Relaxed structures: PtNi3

Films of PtNi3 were cut with (001), (100) or (110) faces. Each has the bulk's composition, and bare surfaces. Indices refer to the conventional cell of the ordered crystal (C2/m). On the cubic axes of the simpler crystal in which Ni and Pt aren't told apart, (001) is of the type {111}, (100) is of the type {111} and (110) is of the type {311}. The in-plane lattice was held at the bulk's, and all atoms relaxed.

The (001) surface of PtNi3 (C2/m), 8.5 Å film, spin-polarized, relaxed in PBE:
16
Lattice="5.1669 0 0 -2.5835 4.4749 0 0 0 19.4295" pbc="T T F"
Pt 2.583 1.515 6.499
Ni 0 1.478 6.615
Ni -1.311 3.724 6.6
Ni 1.311 3.724 6.6
Ni 1.265 2.187 8.652
Ni 3.902 2.187 8.652
Pt 0 4.418 8.7
Ni 2.583 4.465 8.661
Pt 2.583 2.955 10.73
Ni 1.265 0.711 10.777
Ni 3.902 0.711 10.777
Ni 0 2.908 10.768
Ni 0 1.42 12.815
Ni -1.273 3.649 12.83
Ni 1.273 3.649 12.83
Pt 2.583 1.383 12.93

The (110) surface of PtNi3 (C2/m), 8.8 Å film, spin-polarized, relaxed in PBE:
16
Lattice="4.4677 0 0 -1.4512 4.9591 0 0 0 20.6748" pbc="T T F"
Pt 1.434 0.413 6.592
Ni 0.686 2.89 6.702
Ni 3.67 1.145 7.543
Ni 2.94 3.552 7.55
Ni 1.527 1.804 8.702
Ni 0.777 4.248 8.7
Ni 3.706 2.464 9.745
Pt -0.006 0.022 9.76
Ni 2.213 0.652 10.93
Pt 1.457 3.094 10.915
Ni -0.076 1.312 11.973
Ni -0.777 3.828 11.975
Ni 2.249 1.971 13.132
Ni 1.528 4.523 13.125
Ni 0.765 0.226 13.972
Pt 0.017 2.703 14.083
